Relaxed structures: Pt4S5Te3

Shear strain was applied to Pt4S5Te3 between [100] and [010]. The strain is the decrease of the right angle between them, in hundredths of a radian. Indices refer to the conventional cell of the ordered crystal (Pm). Only the atoms relaxed in the strained cells.

Pt4S5Te3 (Pm), relaxed in rev-vdW-DF2 (VASP):
{"group": "Pm", "cell": {"a": 6.517, "b": 3.777, "c": 10.063, "beta": 91.56}, "sites": [["Pt", "1a", 0.0255, 0, 0.9945], ["Pt", "1a", 0.9847, 0, 0.5115], ["Pt", "1b", 0.4949, 0.5, 0.9913], ["Pt", "1b", 0.4965, 0.5, 0.5108], ["S", "1a", 0.3373, 0, 0.8687], ["S", "1a", 0.6577, 0, 0.6359], ["S", "1b", 0.1659, 0.5, 0.6199], ["S", "1b", 0.1804, 0.5, 0.1171], ["S", "1b", 0.8189, 0.5, 0.4011], ["Te", "1a", 0.3179, 0, 0.3633], ["Te", "1a", 0.683, 0, 0.1336], ["Te", "1b", 0.8372, 0.5, 0.8523]]}

Pt4S5Te3 (Pm), +1.5% shear strain between [100] and [010], relaxed in r2SCAN+D3(BJ) (VASP):
12
Lattice="6.4477 0.0485 -0.0039 -0.028 -3.7397 0 0.2625 0.0019 -10.3618" pbc="T T T"
S 1.375 -1.867 -9.195
Te 4.625 0.023 -9.035
Te 2.195 -3.713 -6.544
S 5.432 -1.823 -6.167
Pt 3.321 -1.844 -5.068
Pt 6.484 0.047 -5.056
S 1.161 -1.869 -3.965
S 4.338 0.03 -3.808
Te 5.42 -1.821 -1.499
S 2.176 -3.716 -1.328
Pt 3.177 -1.846 -0.098
Pt 0.156 0 -0.07

Pt4S5Te3 (Pm), +1.5% shear strain between [100] and [010], relaxed in rev-vdW-DF2 (VASP):
12
Lattice="6.5171 0.0489 -0.0043 -0.0283 -3.777 0 0.2661 0.0019 -10.0595" pbc="T T T"
S 1.397 -1.884 -8.882
Te 4.681 0.026 -8.719
Te 2.213 -3.752 -6.405
S 5.482 -1.844 -6.027
Pt 3.352 -1.864 -4.922
Pt 6.547 0.046 -4.917
S 1.168 -1.888 -3.823
S 4.383 0.03 -3.665
Te 5.482 -1.839 -1.49
S 2.205 -3.751 -1.324
Pt 0.14 -3.775 -0.056
Pt 3.214 -1.863 -0.091

Pt4S5Te3 (Pm), +3% shear strain between [100] and [010], relaxed in r2SCAN+D3(BJ) (VASP):
12
Lattice="6.4477 0.0969 -0.0039 -0.056 -3.7397 0 0.2625 0.0039 -10.3618" pbc="T T T"
S 1.362 -1.865 -9.195
Te 4.625 0.046 -9.035
Te 2.166 -3.685 -6.543
S 5.417 -1.776 -6.166
Pt 3.307 -1.818 -5.067
Pt 6.484 0.094 -5.055
S 1.146 -1.868 -3.965
S 4.339 0.061 -3.807
Te 5.406 -1.772 -1.499
S 2.148 -3.692 -1.329
Pt 3.163 -1.823 -0.099
Pt 0.156 0.001 -0.071

Pt4S5Te3 (Pm), +3% shear strain between [100] and [010], relaxed in rev-vdW-DF2 (VASP):
12
Lattice="6.5171 0.0979 -0.0043 -0.0566 -3.777 0 0.2661 0.0039 -10.0595" pbc="T T T"
S 1.384 -1.879 -8.882
Te 4.682 0.051 -8.719
Te 2.184 -3.727 -6.406
S 5.466 -1.8 -6.028
Pt 3.336 -1.84 -4.923
Pt 6.546 0.092 -4.918
S 1.153 -1.888 -3.823
S 4.382 0.06 -3.665
Te 5.469 -1.789 -1.489
S 2.178 -3.726 -1.324
Pt 0.113 -3.773 -0.056
Pt 3.201 -1.837 -0.091

Pt4S5Te3 (Pm), +4.5% shear strain between [100] and [010], relaxed in r2SCAN+D3(BJ) (VASP):
12
Lattice="6.4477 0.1454 -0.0039 -0.084 -3.7397 0.0001 0.2625 0.0058 -10.3618" pbc="T T T"
S 1.349 -1.862 -9.196
Te 4.626 0.068 -9.036
Te 2.137 -3.658 -6.543
S 5.401 -1.73 -6.166
Pt 3.292 -1.792 -5.066
Pt 6.483 0.141 -5.054
S 1.131 -1.867 -3.963
S 4.338 0.092 -3.805
Te 5.393 -1.723 -1.5
S 2.121 -3.669 -1.331
Pt 3.15 -1.8 -0.1
Pt 0.157 0.001 -0.072

Pt4S5Te3 (Pm), +4.5% shear strain between [100] and [010], relaxed in rev-vdW-DF2 (VASP):
12
Lattice="6.5171 0.1468 -0.0043 -0.0849 -3.777 0.0001 0.2661 0.0058 -10.0595" pbc="T T T"
S 1.371 -1.874 -8.882
Te 4.683 0.077 -8.719
Te 2.154 -3.702 -6.405
S 5.45 -1.756 -6.027
Pt 3.321 -1.815 -4.922
Pt 6.545 0.137 -4.917
S 1.138 -1.887 -3.822
S 4.382 0.09 -3.664
Te 5.456 -1.739 -1.49
S 2.15 -3.7 -1.325
Pt 0.086 -3.772 -0.057
Pt 3.187 -1.811 -0.092
